Relaxed structures: SeS2

In SeS2, one Se atom in 12 (site 1 of 2) was replaced by In, Sb or Bi. All runs used one cell of 36 atoms, in which the atoms and the lattice relaxed.

SeS2 (P1), relaxed in rVV10:
36
Lattice="6.329 4.7839 -6.2434 6.8439 -4.8006 6.2862 6.4517 -7.0903 -6.1718" pbc="T T T"
Se 12.929 -1.978 -10.108
S 8.43 1.824 -7.768
S 10.686 -4.116 -7.725
S 15.077 -4.122 -7.711
S 9.458 -5.605 -6.969
S 13.849 -5.61 -6.955
S 7.202 0.335 -7.012
Se 8.541 -1.321 -6.249
Se 12.932 -1.326 -6.234
Se 10.991 -6.768 -3.851
Se 4.343 -0.823 -3.908
Se 8.734 -0.828 -3.894
Se 13.125 -0.834 -3.879
S 5.693 0.997 -3.85
Se 15.382 -6.774 -3.836
S 16.732 -4.954 -3.779
S 7.95 -4.943 -3.808
S 12.341 -4.949 -3.793
S 10.084 0.991 -3.836
S 6.655 -3.331 -3.604
S 11.046 -3.337 -3.59
S 15.437 -3.342 -3.576
S 4.398 2.609 -3.647
S 8.789 2.603 -3.633
S 13.139 -8.911 -1.453
S 6.492 -2.966 -1.511
S 10.883 -2.971 -1.496
S 5.264 -4.454 -0.754
S 11.911 -10.4 -0.697
S 9.654 -4.46 -0.74
Se 10.994 -6.116 0.023
Se 4.346 -0.17 -0.034
Se 8.737 -0.176 -0.02
Se 13.128 -0.181 -0.005
S 8.146 -3.798 2.421
S 6.851 -2.186 2.625

In substituting for Se (site 1 of 2) in SeS2 (P1), 1 in 12, spin-polarized, relaxed in rVV10:
36
Lattice="6.3998 4.8933 -6.1931 6.8355 -4.948 6.1197 6.5568 -7.0622 -5.9397" pbc="T T T"
Se 13.046 -1.96 -9.628
S 8.199 1.824 -7.628
S 10.897 -4.287 -7.453
S 14.78 -4.327 -7.313
S 14.101 -6.199 -6.932
S 9.53 -5.667 -6.691
Se 12.747 -1.105 -6.287
In 18.93 -6.873 -6.195
Se 9.068 -1.205 -6.148
S 12.451 -4.978 -3.986
S 5.74 0.979 -4.009
Se 4.47 -0.878 -3.913
Se 13.131 -0.879 -3.863
S 7.925 -5.038 -3.752
Se 8.866 -0.777 -3.822
Se 11.217 -6.848 -3.693
Se 15.597 -6.83 -3.695
S 16.897 -4.965 -3.56
S 11.127 -3.415 -3.637
S 15.557 -3.388 -3.591
S 4.406 2.533 -3.611
S 6.718 -3.351 -3.545
S 10.194 1.064 -3.473
S 8.886 2.655 -3.449
S 13.754 -8.634 -1.552
S 11.155 -3.085 -1.545
S 6.775 -2.825 -1.484
S 14.206 -4.914 -0.93
S 9.717 -4.332 -0.705
S 5.355 -4.008 -0.558
S 12.098 -9.171 -0.466
Se 10.748 -6.257 -0.14
Se 4.144 -0.389 -0.053
Se 9.261 -0.383 -0.058
S 8.149 -4.021 2.335
S 6.996 -2.276 2.401

Sb substituting for Se (site 1 of 2) in SeS2 (P1), 1 in 12, spin-polarized, relaxed in rVV10:
36
Lattice="6.3204 4.7731 -6.1472 6.9984 -4.9586 6.2334 6.5953 -7.1495 -5.9722" pbc="T T T"
Se 12.898 -2.05 -9.745
S 15.411 -4.488 -9.45
S 8.006 1.742 -7.604
S 14.69 -4.372 -7.357
S 10.753 -4.595 -7.299
S 14.018 -6.153 -6.877
S 9.632 -6.251 -6.726
Se 12.721 -1.23 -6.197
Se 9.043 -1.237 -6.104
S 7.936 -5.029 -3.92
Se 4.376 -0.884 -3.926
S 5.675 0.978 -3.935
S 12.551 -5.091 -3.839
Se 13.162 -1.006 -3.805
Se 8.835 -0.785 -3.768
Se 11.322 -6.981 -3.606
S 11.15 -3.576 -3.613
Se 15.905 -6.906 -3.524
S 15.541 -3.456 -3.451
S 6.807 -3.336 -3.536
S 16.991 -4.924 -3.39
S 10.112 1.067 -3.428
S 4.32 2.482 -3.444
S 10.987 -3.245 -1.528
S 6.994 -2.878 -1.472
S 13.984 -8.953 -1.353
S 14.289 -5.056 -0.789
S 9.71 -4.703 -0.766
S 5.515 -3.976 -0.518
S 12.271 -9.563 -0.344
Sb 12.443 -0.098 -0.076
Se 10.998 -6.394 -0.025
Se 4.491 -0.595 0.089
Se 9.821 -0.541 0.224
S 8.308 -4.075 2.364
S 7.197 -2.317 2.591

Bi substituting for Se (site 1 of 2) in SeS2 (P1), 1 in 12, spin-polarized, relaxed in rVV10:
36
Lattice="6.3162 4.7884 -6.1625 6.9828 -4.952 6.2545 6.572 -7.1226 -5.9692" pbc="T T T"
Se 12.926 -2.023 -9.705
S 15.395 -4.46 -9.423
S 8.035 1.796 -7.628
S 10.724 -4.555 -7.288
S 14.668 -4.364 -7.331
S 13.984 -6.151 -6.882
S 9.589 -6.204 -6.718
Se 12.699 -1.193 -6.214
Se 9.003 -1.202 -6.119
S 7.931 -4.999 -3.899
Se 4.369 -0.863 -3.938
S 5.668 0.998 -3.931
S 12.531 -5.075 -3.835
Se 13.161 -0.985 -3.82
Se 8.815 -0.775 -3.778
Se 11.279 -6.951 -3.594
S 11.148 -3.545 -3.62
Se 15.845 -6.886 -3.512
S 15.527 -3.429 -3.458
S 6.772 -3.323 -3.531
S 16.96 -4.915 -3.397
S 10.112 1.06 -3.418
S 4.317 2.504 -3.436
S 10.983 -3.197 -1.535
S 6.952 -2.848 -1.469
S 13.934 -8.892 -1.356
S 14.254 -4.97 -0.764
S 9.701 -4.644 -0.756
S 5.485 -3.959 -0.512
S 12.235 -9.499 -0.338
Bi 12.457 -0.153 -0.098
Se 10.974 -6.347 -0.022
Se 4.454 -0.589 0.099
Se 9.725 -0.56 0.235
S 8.293 -4.053 2.375
S 7.166 -2.302 2.588
